Relaxed structures: CdCoO2

The amount of Ga in CdCoO2 was varied, by putting it in place of one Cd atom in cells of 28 and 16 atoms. In each cell the atoms and the lattice relaxed.

Ga substituting for Cd in CdCoO2 (R-3m), 14.3% Ga, spin-polarized, relaxed in PBEsol (Quantum ESPRESSO):
{"group": "R-3", "cell": {"a": 8.171, "c": 15.797}, "sites": [["Cd", "18f", 0.0395, 0.2319, 0.1595], ["Co", "3a", 0, 0, 0], ["Co", "18f", 0.052, 0.2185, 0.6619], ["Ga", "3b", 0, 0, 0.5], ["O", "6c", 0, 0, 0.2602], ["O", "18f", 0.0446, 0.2525, 0.9354], ["O", "18f", 0.0528, 0.2155, 0.4209]]}

Ga substituting for Cd in CdCoO2 (R-3m), 25% Ga, spin-polarized, relaxed in PBEsol (Quantum ESPRESSO):
{"group": "R-3m", "cell": {"a": 6.207, "c": 15.355}, "sites": [["Cd", "9d", 0, 0.5, 0.5], ["Co", "3a", 0, 0, 0], ["Co", "9e", 0, 0.5, 0], ["Ga", "3b", 0, 0, 0.5], ["O", "6c", 0, 0, 0.2617], ["O", "18h", 0.0347, 0.5174, 0.2519]]}
